Crystal record: Mg2ZnSe2Te (I-4m2)

This crystal was derived from Cd2ZnSe2Te (I-4m2; itself made from CdSe by substitution) by replacing Cd by Mg.

Method
PBEsol: plane-wave DFT (VASP), gave the structure
G0W0@r2SCAN: many-body GW (VASP), at the PBEsol geometry
SevenNet-0: machine-learned potential, relaxed for itself

Computing times, on virtual CPUs of a shared Intel Xeon server
Method | k-points | One run
PBEsol (VASP) | 9×9×9 | 1.7 min on 1 CPU
MS-B86bl (VASP) | 9×9×9 | 3.1 min on 4 CPUs
HSE06 (VASP) | 5×5×5 | 4.1 min on 16 CPUs
G0W0@r2SCAN (VASP) | 3×3×3 | 21 min on 16 CPUs
evGW0@r2SCAN (VASP) | 3×3×3 | 23 min on 16 CPUs
G0W0+BSE (VASP) | 7×7×7 | 41 min on 16 CPUs
SevenNet-0 | n/a | under 1 s on 1 CPU
One run is the wall time to compute the 6-atom cell from scratch, at fixed geometry with those k-points, plus any analysis of its bands, orbitals and charges, which differs between methods. The time of a method with +BSE in its name includes its semilocal bands and screening, but not the run whose gap it borrows.

The G0W0@r2SCAN gap is rough, as its basis and k-mesh aren't fully converged. Spin-orbit coupling is left out of the properties listed below, though the crystal holds Te.

Structure
The crystal is tetragonal (I-4m2). Its primitive cell in fractional coordinates:
a, b, c = 4.23, 4.23, 9.543 Å; α, β, γ = 102.8°, 77.2°, 90°
Zn 0 0 0
Se 0.4277 0.0723 0.1446
Se 0.0723 0.4277 0.8554
Mg 0.3463 0.6537 0.3073
Mg 0.6537 0.3463 0.6927
Te 0.75 0.75 0.5

Mg has 2 Se at 2.58 and 2 Te at 2.74 Å; Zn has 4 Se at 2.49 Å.

Properties
Band gap (eV): PBEsol gives 1.50, G0W0@r2SCAN gives 3.19
Formation energy (eV/atom): PBEsol gives −0.865, SevenNet-0 gives −0.933
Volume per atom (Å³): PBEsol gives 27.02, SevenNet-0 gives 27.99
Bulk modulus (GPa): PBEsol gives 48, SevenNet-0 gives 45
Shear modulus (GPa): PBEsol gives 16, SevenNet-0 gives 17
Debye temperature from elasticity (K): PBEsol gives 218, SevenNet-0 gives 228

In PBEsol the gap is indirect; the valence edge is mainly Te p; the conduction edge is mainly Se s and Zn s. The self-consistent evGW0@r2SCAN in the program VASP gives a band gap of 3.37 eV. Excitons were added by the Bethe-Salpeter equation (G0W0+BSE, in VASP), on r2SCAN bands moved rigidly to the gap of G0W0@r2SCAN. The equation's k-mesh and limited bands can put its refractive index 5% off, or 10% near the absorption edge. Too narrow a borrowed gap puts the excitons too low by as much, and an index too high. In G0W0+BSE, the mean refractive index at 589 nm is 2.48.

Stability
At 0 K, PBEsol finds no imaginary vibration at the zone centre.